Computed properties of Ag2CuSi (P4/mmm)

This crystal was derived from Rh2CuSi (P4/mmm) by replacing Rh by Ag.

How was it computed?
The geometry is from r2SCAN (our DFT code, 500 eV cutoff) under symmetry constraints. Values from PBEsol (our DFT code) follow a separate relaxation.

Computing times, on virtual CPUs of a shared AMD EPYC server
Method | k-points | One run
r2SCAN (our DFT code) | 13×13×6 | 30 s on 1 CPU
PBEsol (our DFT code) | 13×13×6 | 24 s on 1 CPU
rSCAN (GPAW) | 13×13×6 | not given
HSE06 (our DFT code) | 11×11×5 | 38 s on 4 CPUs
sX-LDA (VASP) | 10×10×6 | not given
One run is the wall time to compute the 4-atom cell from scratch, at fixed geometry with those k-points, plus any analysis of its bands, orbitals and charges, which differs between methods. sX-LDA (VASP) takes its exact exchange from every second k-point along each axis.

The cell's proportions changed by 25% as it relaxed. A machine-learned potential finds that this structure, once disturbed, distorts and gains at least 45 meV per atom. The plasma energy is the unscreened one, from the bands' slopes on the Fermi surface, which was sampled on a fine grid of its own, and not on the k-mesh. It is not the plasmon's energy, which is shifted by transitions between bands. Among metals that have been measured, Drude fits to optical data mostly come within 10% of such values for simple and noble metals. They are up to about 40% lower for transition metals and their compounds, and lower still for strongly correlated ones. The mean over directions is a root mean square. The product ρλ of resistivity and mean free path follows from the Fermi surface alone, which was sampled on a fine grid of its own, and not on the k-mesh. It assumes one mean free path λ for all electrons, and gives neither ρ nor λ by itself. The smaller it is, the less resistivity a thin film's or wire's surfaces add. As a guide to real films it is rough: among metals that have been measured, fits to resistivity against thickness match it for some, and are larger for most, at times tenfold. The mean over directions is a harmonic one.

Where are the atoms?
data_Ag2CuSi
_symmetry_space_group_name_H-M 'P4/mmm'
_symmetry_Int_Tables_number 123
_cell_length_a 3.314
_cell_length_b 3.314
_cell_length_c 5.584
_cell_angle_alpha 90
_cell_angle_beta 90
_cell_angle_gamma 90
loop_
_atom_site_label
_atom_site_fract_x
_atom_site_fract_y
_atom_site_fract_z
Si1 0.5 0.5 0.5
Cu1 0.5 0.5 0
Ag1 0 0 0.2463

What is known of its stability?
At 0 K, PBEsol finds it unstable against strain. In r2SCAN it is unstable against its elements.

What does the calculation predict?
Property | Method and value
Formation energy (eV/atom) | r2SCAN gives 0.295, PBEsol gives 0.179
Volume per atom (Å³) | r2SCAN gives 15.33, PBEsol gives 14.91
Drude plasma energy (mean over directions), in eV | r2SCAN gives 7.88, PBEsol gives 7.70
Resistivity times mean free path, ρλ (mean over directions), in 10⁻¹⁶ Ω m² | r2SCAN gives 8.99, PBEsol gives 8.96

It has no band gap in r2SCAN. It has none in HSE06 or sX-LDA either.